Relaxed structures: TiPt2Cu

In TiPt2Cu, one Cu atom in 8 was replaced by Li, Mn or Zn. All runs used one cell of 32 atoms, in which the atoms and the lattice relaxed.

TiPt2Cu (P4/mmm), relaxed in PBEsol:
{"group": "P4/mmm", "cell": {"a": 3.223, "c": 5.482}, "sites": [["Cu", "1b", 0, 0, 0.5], ["Pt", "2h", 0.5, 0.5, 0.2545], ["Ti", "1a", 0, 0, 0]]}

TiPt2Cu (P4/mmm), relaxed in r2SCAN+rVV10:
{"group": "P4/mmm", "cell": {"a": 3.229, "c": 5.496}, "sites": [["Cu", "1b", 0, 0, 0.5], ["Pt", "2h", 0.5, 0.5, 0.2548], ["Ti", "1a", 0, 0, 0]]}

TiPt2Cu (P4/mmm), relaxed in HSE06:
{"group": "P4/mmm", "cell": {"a": 3.236, "c": 5.519}, "sites": [["Cu", "1b", 0, 0, 0.5], ["Pt", "2h", 0.5, 0.5, 0.2528], ["Ti", "1a", 0, 0, 0]]}

Li substituting for Cu in TiPt2Cu (P4/mmm), 1 in 8, relaxed in r2SCAN:
{"group": "I4/mmm", "cell": {"a": 9.154, "c": 11.045}, "sites": [["Cu", "2b", 0, 0, 0.5], ["Cu", "4c", 0, 0.5, 0], ["Cu", "8h", 0.249, 0.249, 0], ["Li", "2a", 0, 0, 0], ["Pt", "16n", 0, 0.2478, 0.1229], ["Pt", "16n", 0, 0.2516, 0.3774], ["Ti", "4d", 0, 0.5, 0.25], ["Ti", "4e", 0, 0, 0.2547], ["Ti", "8f", 0.25, 0.25, 0.25]]}

Li substituting for Cu in TiPt2Cu (P4/mmm), 1 in 8, relaxed in PBEsol:
{"group": "I4/mmm", "cell": {"a": 9.101, "c": 10.986}, "sites": [["Cu", "2b", 0, 0, 0.5], ["Cu", "4c", 0, 0.5, 0], ["Cu", "8h", 0.2491, 0.2491, 0], ["Li", "2a", 0, 0, 0], ["Pt", "16n", 0, 0.2479, 0.1229], ["Pt", "16n", 0, 0.2515, 0.3774], ["Ti", "4d", 0, 0.5, 0.25], ["Ti", "4e", 0, 0, 0.2548], ["Ti", "8f", 0.25, 0.25, 0.25]]}

Li substituting for Cu in TiPt2Cu (P4/mmm), 1 in 8, relaxed in r2SCAN+rVV10:
{"group": "I4/mmm", "cell": {"a": 9.118, "c": 11.013}, "sites": [["Cu", "2b", 0, 0, 0.5], ["Cu", "4c", 0, 0.5, 0], ["Cu", "8h", 0.2491, 0.2491, 0], ["Li", "2a", 0, 0, 0], ["Pt", "16n", 0, 0.2476, 0.1227], ["Pt", "16n", 0, 0.2517, 0.3775], ["Ti", "4d", 0, 0.5, 0.25], ["Ti", "4e", 0, 0, 0.2546], ["Ti", "8f", 0.25, 0.25, 0.25]]}

Mn substituting for Cu in TiPt2Cu (P4/mmm), 1 in 8, spin-polarized, relaxed in r2SCAN:
{"group": "I4/mmm", "cell": {"a": 9.191, "c": 11.054}, "sites": [["Cu", "2b", 0, 0, 0.5], ["Cu", "4c", 0, 0.5, 0], ["Cu", "8h", 0.2495, 0.2495, 0], ["Mn", "2a", 0, 0, 0], ["Pt", "16n", 0, 0.2512, 0.3773], ["Pt", "16n", 0, 0.2521, 0.1234], ["Ti", "4d", 0, 0.5, 0.25], ["Ti", "4e", 0, 0, 0.257], ["Ti", "8f", 0.25, 0.25, 0.25]]}

Mn substituting for Cu in TiPt2Cu (P4/mmm), 1 in 8, spin-polarized, relaxed in PBEsol:
{"group": "I4/mmm", "cell": {"a": 9.136, "c": 10.971}, "sites": [["Cu", "2b", 0, 0, 0.5], ["Cu", "4c", 0, 0.5, 0], ["Cu", "8h", 0.2496, 0.2496, 0], ["Mn", "2a", 0, 0, 0], ["Pt", "16n", 0, 0.2506, 0.377], ["Pt", "16n", 0, 0.2525, 0.1229], ["Ti", "4d", 0, 0.5, 0.25], ["Ti", "4e", 0, 0, 0.252], ["Ti", "8f", 0.25, 0.25, 0.25]]}

Mn substituting for Cu in TiPt2Cu (P4/mmm), 1 in 8, spin-polarized, relaxed in r2SCAN+rVV10:
{"group": "I4/mmm", "cell": {"a": 9.155, "c": 11.021}, "sites": [["Cu", "2b", 0, 0, 0.5], ["Cu", "4c", 0, 0.5, 0], ["Cu", "8h", 0.2495, 0.2495, 0], ["Mn", "2a", 0, 0, 0], ["Pt", "16n", 0, 0.2512, 0.3774], ["Pt", "16n", 0, 0.2521, 0.1233], ["Ti", "4d", 0, 0.5, 0.25], ["Ti", "4e", 0, 0, 0.2567], ["Ti", "8f", 0.25, 0.25, 0.25]]}

Zn substituting for Cu in TiPt2Cu (P4/mmm), 1 in 8, relaxed in r2SCAN:
{"group": "I4/mmm", "cell": {"a": 9.183, "c": 11.035}, "sites": [["Cu", "2b", 0, 0, 0.5], ["Cu", "4c", 0, 0.5, 0], ["Cu", "8h", 0.2493, 0.2493, 0.5], ["Pt", "16n", 0, 0.2497, 0.123], ["Pt", "16n", 0, 0.2509, 0.3773], ["Ti", "4d", 0, 0.5, 0.25], ["Ti", "4e", 0, 0, 0.255], ["Ti", "8f", 0.25, 0.25, 0.25], ["Zn", "2a", 0, 0, 0]]}

Zn substituting for Cu in TiPt2Cu (P4/mmm), 1 in 8, relaxed in PBEsol:
{"group": "I4/mmm", "cell": {"a": 9.13, "c": 10.976}, "sites": [["Cu", "2b", 0, 0, 0.5], ["Cu", "4c", 0, 0.5, 0], ["Cu", "8h", 0.2494, 0.2494, 0.5], ["Pt", "16n", 0, 0.25, 0.123], ["Pt", "16n", 0, 0.2508, 0.3773], ["Ti", "4d", 0, 0.5, 0.25], ["Ti", "4e", 0, 0, 0.255], ["Ti", "8f", 0.25, 0.25, 0.25], ["Zn", "2a", 0, 0, 0]]}

Zn substituting for Cu in TiPt2Cu (P4/mmm), 1 in 8, relaxed in r2SCAN+rVV10:
{"group": "I4/mmm", "cell": {"a": 9.146, "c": 11.004}, "sites": [["Cu", "2b", 0, 0, 0.5], ["Cu", "4c", 0, 0.5, 0], ["Cu", "8h", 0.2493, 0.2493, 0.5], ["Pt", "16n", 0, 0.2498, 0.1229], ["Pt", "16n", 0, 0.2509, 0.3774], ["Ti", "4d", 0, 0.5, 0.25], ["Ti", "4e", 0, 0, 0.255], ["Ti", "8f", 0.25, 0.25, 0.25], ["Zn", "2a", 0, 0, 0]]}

Zn substituting for Cu in TiPt2Cu (P4/mmm), 1 in 8, relaxed in HSE06:
{"group": "I4/mmm", "cell": {"a": 9.166, "c": 11.055}, "sites": [["Cu", "2b", 0, 0, 0.5], ["Cu", "4c", 0, 0.5, 0], ["Cu", "8h", 0.2492, 0.2492, 0.5], ["Pt", "16n", 0, 0.2494, 0.1238], ["Pt", "16n", 0, 0.2511, 0.3764], ["Ti", "4d", 0, 0.5, 0.25], ["Ti", "4e", 0, 0, 0.2552], ["Ti", "8f", 0.25, 0.25, 0.25], ["Zn", "2a", 0, 0, 0]]}
